Relaxed structures: NpSi3

In NpSi3, every Np atom was replaced by Y, Zr, La or Er. Each began in the structure of NpSi3, and the atoms and the lattice relaxed within its symmetry.

NpSi3 (P4/mmm), spin-polarized, relaxed in LDA (our DFT code):
{"group": "P4/mmm", "cell": {"a": 3.947, "c": 3.9}, "sites": [["Np", "1a", 0, 0, 0], ["Si", "1c", 0.5, 0.5, 0], ["Si", "2e", 0, 0.5, 0.5]]}

NpSi3 (P4/mmm), spin-polarized, relaxed in GAM (VASP):
{"group": "P4/mmm", "cell": {"a": 3.886, "c": 3.845}, "sites": [["Np", "1a", 0, 0, 0], ["Si", "1c", 0.5, 0.5, 0], ["Si", "2e", 0, 0.5, 0.5]]}

YSi3 (Pm-3m), unstable to distortion according to a learned potential, relaxed in PBEsol (our DFT code) (doubtful):
{"group": "Pm-3m", "cell": {"a": 4.091}, "sites": [["Si", "3c", 0, 0.5, 0.5], ["Y", "1a", 0, 0, 0]]}

YSi3 (started in Pm-3m), unstable to distortion according to a learned potential, relaxed in HSE06 (our DFT code):
{"group": "P4/mmm", "cell": {"a": 4.126, "c": 4.118}, "sites": [["Si", "1c", 0.5, 0.5, 0], ["Si", "2e", 0, 0.5, 0.5], ["Y", "1a", 0, 0, 0]]}

ZrSi3 (Pm-3m), unstable to distortion according to a learned potential, relaxed in PBEsol (our DFT code) (doubtful):
{"group": "Pm-3m", "cell": {"a": 3.949}, "sites": [["Si", "3c", 0, 0.5, 0.5], ["Zr", "1a", 0, 0, 0]]}

ZrSi3 (started in Pm-3m), unstable to distortion according to a learned potential, relaxed in GAM (VASP):
{"group": "P4/mmm", "cell": {"a": 3.81, "c": 3.795}, "sites": [["Si", "1c", 0.5, 0.5, 0], ["Si", "2e", 0, 0.5, 0.5], ["Zr", "1a", 0, 0, 0]]}

ZrSi3 (started in Pm-3m), unstable to distortion according to a learned potential, relaxed in HSE06 (our DFT code):
{"group": "P4/mmm", "cell": {"a": 3.964, "c": 3.956}, "sites": [["Si", "1c", 0.5, 0.5, 0], ["Si", "2e", 0, 0.5, 0.5], ["Zr", "1a", 0, 0, 0]]}

LaSi3 (started in Pm-3m), unstable to distortion according to a learned potential, relaxed in LDA (our DFT code):
{"group": "P4/mmm", "cell": {"a": 4.222, "c": 4.227}, "sites": [["La", "1a", 0, 0, 0], ["Si", "1c", 0.5, 0.5, 0], ["Si", "2e", 0, 0.5, 0.5]]}

LaSi3 (started in Pm-3m), unstable to distortion according to a learned potential, relaxed in GAM (VASP):
{"group": "P4/mmm", "cell": {"a": 4.031, "c": 4.013}, "sites": [["La", "1a", 0, 0, 0], ["Si", "1c", 0.5, 0.5, 0], ["Si", "2e", 0, 0.5, 0.5]]}

LaSi3 (started in Pm-3m), unstable to distortion according to a learned potential, relaxed in r2SCAN (our DFT code):
{"group": "P4/mmm", "cell": {"a": 4.316, "c": 4.31}, "sites": [["La", "1a", 0, 0, 0], ["Si", "1c", 0.5, 0.5, 0], ["Si", "2e", 0, 0.5, 0.5]]}

LaSi3 (started in Pm-3m), unstable to distortion according to a learned potential, relaxed in HSE06 (our DFT code):
{"group": "P4/mmm", "cell": {"a": 4.287, "c": 4.281}, "sites": [["La", "1a", 0, 0, 0], ["Si", "1c", 0.5, 0.5, 0], ["Si", "2e", 0, 0.5, 0.5]]}
